Relaxed structures: Ti2ZrCN2

In Ti2ZrCN2, one Ti atom in 10 was replaced by V or Fe. All runs used one cell of 30 atoms, in which the atoms and the lattice relaxed.

Ti2ZrCN2 (I4/mmm), relaxed in PBEsol (Quantum ESPRESSO):
{"group": "I4/mmm", "cell": {"a": 3.118, "c": 12.982}, "sites": [["C", "2a", 0, 0, 0], ["N", "4e", 0, 0, 0.3276], ["Ti", "4e", 0, 0, 0.1687], ["Zr", "2b", 0, 0, 0.5]]}

V substituting for Ti in Ti2ZrCN2 (I4/mmm), 1 in 10, relaxed in PBEsol (Quantum ESPRESSO):
{"group": "I4", "cell": {"a": 6.965, "c": 12.948}, "sites": [["C", "2a", 0, 0, 0.7998], ["C", "8c", 0.1001, 0.2997, 0.2998], ["N", "2a", 0, 0, 0.1271], ["N", "2a", 0, 0, 0.4734], ["N", "8c", 0.1003, 0.2995, 0.6278], ["N", "8c", 0.1011, 0.3008, 0.9725], ["Ti", "2a", 0, 0, 0.969], ["Ti", "8c", 0.0989, 0.2979, 0.4687], ["Ti", "8c", 0.1145, 0.3057, 0.1308], ["V", "2a", 0, 0, 0.6351], ["Zr", "2a", 0, 0, 0.2973], ["Zr", "8c", 0.0999, 0.2997, 0.8]]}

Fe substituting for Ti in Ti2ZrCN2 (I4/mmm), 1 in 10, spin-polarized, relaxed in PBEsol (Quantum ESPRESSO):
30
Lattice="-6.2463 3.1231 -0.0014 -3.1233 -6.2465 -0.0009 4.6863 1.5618 6.4724" pbc="T T T"
C -6.259 -3.115 0.003
C -3.137 -3.12 0.003
Zr -7.822 -1.554 -0.001
Zr -4.701 -1.554 0.005
Zr -1.577 -1.557 0.002
C -3.14 0.009 0.005
C -0.018 0.005 0.004
Zr -4.702 1.568 0.006
C -6.262 0.006 0.072
N -1.593 -4.673 2.235
Ti -6.245 -3.153 2.204
Ti -3.173 -3.135 2.2
N -4.706 -1.57 2.235
N -1.573 -1.542 2.235
Ti -6.256 0.006 2.202
Ti -3.106 0.03 2.206
Ti -0.038 0.037 2.202
N -4.688 1.564 2.235
N -1.579 1.567 2.243
N -3.095 -3.058 4.245
N -0.017 -3.118 4.24
N -3.188 -0.051 4.245
N 0.04 -0.041 4.246
N -3.199 3.175 4.245
Ti -4.709 -1.645 4.281
Ti 1.628 -1.555 4.282
Ti -1.574 -1.476 4.28
Ti 1.458 1.579 4.281
Fe -1.516 1.573 4.424
Zr -0.014 -3.117 6.433
